Trigonal PdIn2SnBi from first principles

This crystal was derived from AuIn2SnBi (P3m1; itself made from Au3In2 by substitution) by replacing Au by Cu, then replacing Cu by Pd.

r2SCAN: meta-GGA DFT (our DFT code), gave the structure
HSE06: hybrid DFT (our DFT code), relaxed for itself
PBEsol: plane-wave DFT (our DFT code), relaxed for itself
PET-OMat-S: machine-learned potential, relaxed for itself

Computing times, on virtual CPUs of a shared AMD EPYC server
Method | k-points | One run
r2SCAN (our DFT code) | 10×10×5 | 65 s on 1 CPU
r2SCAN (VASP) | 10×10×5 | not given
PBEsol (our DFT code) | 10×10×5 | 36 s on 1 CPU
revTPSS (VASP) | 10×10×5 | not given
HSE06 (our DFT code) | 8×8×4 | 55 s on 4 CPUs
PET-OMat-S | n/a | under 1 s on 1 CPU
One run is the wall time to compute the 5-atom cell from scratch, at fixed geometry with those k-points, plus any analysis of its bands, orbitals and charges, which differs between methods.

HSE06 tends to make a metal's bands too wide and its moments too large, so a GGA is often nearer to measurement. The density of states is a broadened average over interpolated bands, and can be 20% or more from the value at the Fermi level itself.

data_PdIn2SnBi
_symmetry_space_group_name_H-M 'P3m1'
_symmetry_Int_Tables_number 156
_cell_length_a 4.402
_cell_length_b 4.402
_cell_length_c 7.786
_cell_angle_alpha 90
_cell_angle_beta 90
_cell_angle_gamma 120
loop_
_atom_site_label
_atom_site_fract_x
_atom_site_fract_y
_atom_site_fract_z
In1 0.3333 0.6667 0.4169
In2 0 0 0.648
Sn1 0 0 0.2203
Pd1 0.3333 0.6667 0.769
Bi1 0.6667 0.3333 0.9458

Formation energy (eV/atom): r2SCAN gives −0.135, HSE06 gives −0.162, PBEsol gives −0.136, PET-OMat-S gives −0.124
Volume per atom (Å³): r2SCAN gives 26.13, HSE06 gives 26.22, PBEsol gives 25.48, PET-OMat-S gives 27.06
Bulk modulus (GPa): HSE06 gives 55, PBEsol gives 60, PET-OMat-S gives 48
Density of states at E_F (states/eV per atom): r2SCAN gives 0.43, HSE06 gives 0.42, PBEsol gives 0.45
Highest phonon at Γ (cm⁻¹): r2SCAN gives 159, HSE06 gives 150, PBEsol gives 164, PET-OMat-S gives 143

It has no band gap in r2SCAN. It has none in HSE06 either.

At 0 K, r2SCAN finds no imaginary vibration at the zone centre.